Relaxed structures: Ag2CuAl9

One point defect at a time was put into Ag2CuAl9: Al vacancy (site 3 of 4); B interstitial. The perfect cell has 24 atoms. Its lattice was held, and the atoms relaxed.

A neutral Al vacancy (site 3 of 4) in Ag2CuAl9 (P4/mmm), 24-atom cell, relaxed in r2SCAN (VASP):
23
Lattice="-3.9848 3.9848 0 -3.9848 -3.9848 0 3.9848 0 11.9715" pbc="T T T"
Cu -3.985 0.007 0.017
Cu -3.985 3.978 0.017
Al -5.777 -1.992 0.107
Al -2.193 -1.992 0.107
Al -3.985 1.992 1.831
Al -5.977 0 1.909
Al -1.992 0 1.909
Al -2.032 -1.992 3.903
Ag -3.985 -0.015 3.869
Ag 0 0.015 3.869
Al -1.952 1.992 3.903
Al -3.985 -1.992 5.934
Al -3.985 1.992 5.926
Al -5.977 0 5.952
Al -1.992 0 5.952
Al -2.017 -1.992 8.015
Ag -3.985 -0.004 8.031
Ag 0 0.004 8.031
Al -1.968 1.992 8.015
Al 0 -1.992 10.036
Al -1.992 0 10.128
Al 1.992 0 10.128
Al 0 1.992 10.229

A neutral Al vacancy (site 3 of 4) in Ag2CuAl9 (P4/mmm), 24-atom cell, relaxed in PBEsol (VASP):
23
Lattice="-3.9851 3.9851 0 -3.9851 -3.9851 0 3.9851 0 11.9875" pbc="T T T"
Cu -3.985 0.01 0.024
Cu -3.985 3.975 0.024
Al -5.719 -1.993 0.129
Al -2.251 -1.993 0.129
Al -3.985 1.993 1.817
Al -5.978 0 1.919
Al -1.993 0 1.919
Al -2.06 -1.993 3.889
Ag -3.985 0.004 3.876
Ag 0 -0.004 3.876
Al -1.925 1.993 3.889
Al -3.985 -1.993 5.948
Al -3.985 1.993 5.926
Al -5.978 0 5.955
Al -1.993 0 5.955
Al -2.026 -1.993 8.026
Ag -3.985 -0.005 8.038
Ag 0 0.005 8.038
Al -1.959 1.993 8.026
Al 0 -1.993 10.009
Al -1.993 0 10.145
Al 1.993 0 10.145
Al 0 1.993 10.272

A neutral B interstitial in Ag2CuAl9 (P4/mmm), 24-atom cell, relaxed in r2SCAN (VASP):
{"group": "I4/mmm", "cell": {"a": 5.635, "c": 23.943}, "sites": [["Ag", "8g", 0, 0.5, 0.0897], ["Al", "4e", 0, 0, 0.09], ["Al", "4e", 0, 0, 0.2491], ["Al", "4e", 0, 0, 0.4125], ["Al", "8h", 0.2354, 0.2354, 0.5], ["Al", "16m", 0.2489, 0.2489, 0.3283], ["B", "2a", 0, 0, 0], ["Cu", "4d", 0, 0.5, 0.25]]}

A neutral B interstitial in Ag2CuAl9 (P4/mmm), 24-atom cell, relaxed in PBEsol (VASP):
{"group": "I4/mmm", "cell": {"a": 5.636, "c": 23.975}, "sites": [["Ag", "8g", 0, 0.5, 0.0895], ["Al", "4e", 0, 0, 0.0898], ["Al", "4e", 0, 0, 0.2491], ["Al", "4e", 0, 0, 0.4125], ["Al", "8h", 0.2354, 0.2354, 0.5], ["Al", "16m", 0.2489, 0.2489, 0.3286], ["B", "2a", 0, 0, 0], ["Cu", "4d", 0, 0.5, 0.25]]}
